Relaxed structures: Ta3Nb3V2N8

A uniaxial stress strained Ta3Nb3V2N8 along [11-20]. Positive strain is tensile. The atoms and the rest of the lattice relaxed, so that the only stress is the imposed one.

Ta3Nb3V2N8 (P3m1), relaxed in r2SCAN (VASP):
{"group": "P3m1", "cell": {"a": 2.906, "c": 22.576}, "sites": [["N", "1c", "2/3", "1/3", 0.1263], ["N", "1c", "2/3", "1/3", 0.2417], ["N", "1c", "2/3", "1/3", 0.3702], ["N", "1c", "2/3", "1/3", 0.4987], ["N", "1c", "2/3", "1/3", 0.6262], ["N", "1c", "2/3", "1/3", 0.7552], ["N", "1c", "2/3", "1/3", 0.8828], ["N", "1c", "2/3", "1/3", 0.9987], ["Nb", "1a", 0, 0, 0.3058], ["Nb", "1a", 0, 0, 0.434], ["Nb", "1a", 0, 0, 0.6908], ["Ta", "1a", 0, 0, 0.0626], ["Ta", "1a", 0, 0, 0.5624], ["Ta", "1a", 0, 0, 0.8192], ["V", "1a", 0, 0, 0.1844], ["V", "1a", 0, 0, 0.9408]]}

Ta3Nb3V2N8 (P3m1), -1% uniaxial strain along [11-20], relaxed in r2SCAN (VASP):
{"group": "Cm", "cell": {"a": 5.049, "b": 2.877, "c": 22.602, "beta": 90.0}, "sites": [["N", "2a", 0.1667, 0.5, 0.2447], ["N", "2a", 0.1668, 0.5, 0.3737], ["N", "2a", 0.1668, 0.5, 0.117], ["N", "2a", 0.1668, 0.5, 0.0014], ["N", "2a", 0.1668, 0.5, 0.8736], ["N", "2a", 0.1668, 0.5, 0.5013], ["N", "2a", 0.1669, 0.5, 0.6299], ["N", "2a", 0.1669, 0.5, 0.7584], ["Nb", "2a", 0.4996, 0.5, 0.3092], ["Nb", "2a", 0.4997, 0.5, 0.566], ["Nb", "2a", 0.4997, 0.5, 0.6942], ["Ta", "2a", 0.4998, 0.5, 0.1807], ["Ta", "2a", 0.4998, 0.5, 0.4376], ["Ta", "2a", 0.4998, 0.5, 0.9374], ["V", "2a", 0.0002, 0, 0.0591], ["V", "2a", 0.0002, 0, 0.8156]]}

Ta3Nb3V2N8 (P3m1), -1% uniaxial strain along [11-20], relaxed in PBEsol (VASP):
{"group": "Cm", "cell": {"a": 5.019, "b": 2.86, "c": 22.464, "beta": 90.0}, "sites": [["N", "2a", 0.1668, 0.5, 0.2449], ["N", "2a", 0.1669, 0.5, 0.0015], ["N", "2a", 0.1669, 0.5, 0.3737], ["N", "2a", 0.1669, 0.5, 0.8733], ["N", "2a", 0.1669, 0.5, 0.1168], ["N", "2a", 0.1669, 0.5, 0.5015], ["N", "2a", 0.167, 0.5, 0.6299], ["N", "2a", 0.167, 0.5, 0.7583], ["Nb", "2a", 0.4996, 0.5, 0.3093], ["Nb", "2a", 0.4996, 0.5, 0.5661], ["Nb", "2a", 0.4996, 0.5, 0.6943], ["Ta", "2a", 0.4996, 0.5, 0.4377], ["Ta", "2a", 0.4997, 0.5, 0.1807], ["Ta", "2a", 0.4997, 0.5, 0.9373], ["V", "2a", 0.0002, 0, 0.0591], ["V", "2a", 0.0002, 0, 0.8156]]}

Ta3Nb3V2N8 (P3m1), -2% uniaxial strain along [11-20], relaxed in r2SCAN (VASP):
{"group": "Cm", "cell": {"a": 5.062, "b": 2.848, "c": 22.631, "beta": 90.0}, "sites": [["N", "2a", 0.1668, 0.5, 0.2447], ["N", "2a", 0.1669, 0.5, 0.3737], ["N", "2a", 0.167, 0.5, 0.1169], ["N", "2a", 0.167, 0.5, 0.0015], ["N", "2a", 0.167, 0.5, 0.5013], ["N", "2a", 0.167, 0.5, 0.8735], ["N", "2a", 0.167, 0.5, 0.6299], ["N", "2a", 0.1672, 0.5, 0.7585], ["Nb", "2a", 0.4993, 0.5, 0.3092], ["Nb", "2a", 0.4994, 0.5, 0.566], ["Nb", "2a", 0.4994, 0.5, 0.6943], ["Ta", "2a", 0.4995, 0.5, 0.1807], ["Ta", "2a", 0.4995, 0.5, 0.4376], ["Ta", "2a", 0.4996, 0.5, 0.9374], ["V", "2a", 0.0003, 0, 0.0591], ["V", "2a", 0.0005, 0, 0.8157]]}

Ta3Nb3V2N8 (P3m1), -2% uniaxial strain along [11-20], relaxed in PBEsol (VASP):
{"group": "Cm", "cell": {"a": 5.033, "b": 2.831, "c": 22.494, "beta": 90.0}, "sites": [["N", "2a", 0.167, 0.5, 0.2449], ["N", "2a", 0.1671, 0.5, 0.3737], ["N", "2a", 0.1671, 0.5, 0.0016], ["N", "2a", 0.1671, 0.5, 0.1167], ["N", "2a", 0.1671, 0.5, 0.8732], ["N", "2a", 0.1672, 0.5, 0.5016], ["N", "2a", 0.1673, 0.5, 0.63], ["N", "2a", 0.1673, 0.5, 0.7584], ["Nb", "2a", 0.4991, 0.5, 0.3092], ["Nb", "2a", 0.4992, 0.5, 0.5661], ["Nb", "2a", 0.4992, 0.5, 0.6943], ["Ta", "2a", 0.4993, 0.5, 0.4377], ["Ta", "2a", 0.4993, 0.5, 0.1807], ["Ta", "2a", 0.4994, 0.5, 0.9373], ["V", "2a", 0.0003, 0, 0.0591], ["V", "2a", 0.0003, 0, 0.8156]]}

Ta3Nb3V2N8 (P3m1), -3% uniaxial strain along [11-20], relaxed in r2SCAN (VASP):
{"group": "Cm", "cell": {"a": 5.075, "b": 2.819, "c": 22.662, "beta": 90.0}, "sites": [["N", "2a", 0.1669, 0.5, 0.2447], ["N", "2a", 0.167, 0.5, 0.3737], ["N", "2a", 0.1671, 0.5, 0.5014], ["N", "2a", 0.1671, 0.5, 0.1168], ["N", "2a", 0.1671, 0.5, 0.0016], ["N", "2a", 0.1672, 0.5, 0.8734], ["N", "2a", 0.1672, 0.5, 0.6299], ["N", "2a", 0.1674, 0.5, 0.7586], ["Nb", "2a", 0.4989, 0.5, 0.3092], ["Nb", "2a", 0.4991, 0.5, 0.566], ["Nb", "2a", 0.4992, 0.5, 0.6943], ["Ta", "2a", 0.4992, 0.5, 0.1807], ["Ta", "2a", 0.4992, 0.5, 0.4376], ["Ta", "2a", 0.4994, 0.5, 0.9374], ["V", "2a", 0.0005, 0, 0.0591], ["V", "2a", 0.0007, 0, 0.8157]]}

Ta3Nb3V2N8 (P3m1), -3% uniaxial strain along [11-20], relaxed in PBEsol (VASP):
{"group": "Cm", "cell": {"a": 5.045, "b": 2.802, "c": 22.526, "beta": 90.0}, "sites": [["N", "2a", 0.1672, 0.5, 0.2449], ["N", "2a", 0.1672, 0.5, 0.3737], ["N", "2a", 0.1673, 0.5, 0.1166], ["N", "2a", 0.1673, 0.5, 0.0017], ["N", "2a", 0.1674, 0.5, 0.8731], ["N", "2a", 0.1674, 0.5, 0.5016], ["N", "2a", 0.1675, 0.5, 0.63], ["N", "2a", 0.1676, 0.5, 0.7586], ["Nb", "2a", 0.4987, 0.5, 0.3092], ["Nb", "2a", 0.4988, 0.5, 0.5661], ["Nb", "2a", 0.4989, 0.5, 0.6943], ["Ta", "2a", 0.4989, 0.5, 0.4377], ["Ta", "2a", 0.499, 0.5, 0.1806], ["Ta", "2a", 0.4991, 0.5, 0.9373], ["V", "2a", 0.0005, 0, 0.0591], ["V", "2a", 0.0005, 0, 0.8156]]}

Ta3Nb3V2N8 (P3m1), -3% uniaxial strain along [11-20], other dimensions held, relaxed in r2SCAN (VASP):
{"group": "Cm", "cell": {"a": 5.034, "b": 2.819, "c": 22.576, "beta": 90.0}, "sites": [["N", "2a", 0.1669, 0.5, 0.2447], ["N", "2a", 0.167, 0.5, 0.3737], ["N", "2a", 0.1671, 0.5, 0.5014], ["N", "2a", 0.1671, 0.5, 0.1166], ["N", "2a", 0.1672, 0.5, 0.0016], ["N", "2a", 0.1672, 0.5, 0.63], ["N", "2a", 0.1672, 0.5, 0.8733], ["N", "2a", 0.1674, 0.5, 0.7587], ["Nb", "2a", 0.499, 0.5, 0.3092], ["Nb", "2a", 0.4991, 0.5, 0.566], ["Nb", "2a", 0.4992, 0.5, 0.6944], ["Ta", "2a", 0.4993, 0.5, 0.4376], ["Ta", "2a", 0.4993, 0.5, 0.1806], ["Ta", "2a", 0.4994, 0.5, 0.9374], ["V", "2a", 0.0003, 0, 0.0591], ["V", "2a", 0.0004, 0, 0.8157]]}

Ta3Nb3V2N8 (P3m1), -3% uniaxial strain along [11-20], other dimensions held, relaxed in PBEsol (VASP):
{"group": "Cm", "cell": {"a": 5.004, "b": 2.802, "c": 22.436, "beta": 90.0}, "sites": [["N", "2a", 0.1672, 0.5, 0.2448], ["N", "2a", 0.1673, 0.5, 0.0017], ["N", "2a", 0.1673, 0.5, 0.3736], ["N", "2a", 0.1673, 0.5, 0.1164], ["N", "2a", 0.1673, 0.5, 0.873], ["N", "2a", 0.1674, 0.5, 0.5016], ["N", "2a", 0.1675, 0.5, 0.6301], ["N", "2a", 0.1675, 0.5, 0.7587], ["Nb", "2a", 0.4989, 0.5, 0.3092], ["Nb", "2a", 0.499, 0.5, 0.5661], ["Nb", "2a", 0.499, 0.5, 0.6944], ["Ta", "2a", 0.4991, 0.5, 0.4377], ["Ta", "2a", 0.4991, 0.5, 0.1806], ["Ta", "2a", 0.4991, 0.5, 0.9373], ["V", "2a", 0.0002, 0, 0.059], ["V", "2a", 0.0002, 0, 0.8156]]}
